Cs4CrTe4 (I-42m)

The starting structure is a calculated one from the Alexandria database (agm006029421).

VASP relaxed the cell in PBEsol, with PBE PAW potentials (Cr_pv, Te, Cs_sv), a 500 eV cutoff, Gaussian smearing of 0.02 eV. That geometry also served for the hybrid HSE06 (VASP). A copy was also relaxed with the machine-learned potential MACE-MPA-0+D3(BJ).

Computing times, on virtual CPUs of a shared Intel Xeon server
Method | k-points | One run
PBEsol (VASP) | 5×5×5 | not given
MGGAC (VASP) | 5×5×5 | not given
MS2 (GPAW) | 5×5×5 | 32 min on 8 CPUs
HSE06 (VASP) | 3×3×3 | not given
HSE03 (VASP) | 3×3×3 | not given
MACE-MPA-0+D3(BJ) | n/a | under 1 s on 1 CPU
PBEsol+DMFT (w2dynamics) | 6×6×6 | not given
One run is the wall time to compute the 9-atom cell from scratch, at fixed geometry with those k-points, plus any analysis of its bands, orbitals and charges, which differs between methods. DMFT's k-points and times are for primitive cells, which can have fewer atoms, and one run covers its bands and all the iterations of its loop.

Spin-orbit coupling is left out of the properties listed below, though the crystal holds Te. The spins were started parallel, and another order may lie lower.

data_Cs4CrTe4
_symmetry_space_group_name_H-M 'I-42m'
_symmetry_Int_Tables_number 121
_cell_length_a 7.492
_cell_length_b 7.492
_cell_length_c 14.917
_cell_angle_alpha 90
_cell_angle_beta 90
_cell_angle_gamma 90
loop_
_atom_site_label
_atom_site_fract_x
_atom_site_fract_y
_atom_site_fract_z
Cr1 0 0 0
Te1 0.3079 0.3079 0.4003
Cs1 0.3031 0.3031 0.142

Band gap (eV): PBEsol gives 0.46, HSE06 gives 1.24
Formation energy (eV/atom): PBEsol gives −0.721, MACE-MPA-0+D3(BJ) gives −0.731
Spin moment per atom (μB): PBEsol gives 0.22, HSE06 gives 0.22
Volume per atom (Å³): PBEsol gives 46.52, MACE-MPA-0+D3(BJ) gives 47.48

In PBEsol the valence edge is mainly Cr d and Te p; the conduction edge is mainly Cr d. Dynamical mean-field theory (PBEsol+DMFT in w2dynamics; U = 4.5 eV and J = 0.7 eV on Cr d; a static U of 2 eV on Te p) describes the paramagnet at 600 K. Such results depend on U and J, and a gap is typically 0.6 eV off. The paramagnet is an insulator, whose states are 49% Cr d just below the gap and 38% just above. It has a gap of about 0.3 eV and unscreened d moments of up to 2.5 μB.

At 0 K, MACE-MPA-0+D3(BJ) finds no imaginary vibration at the zone centre.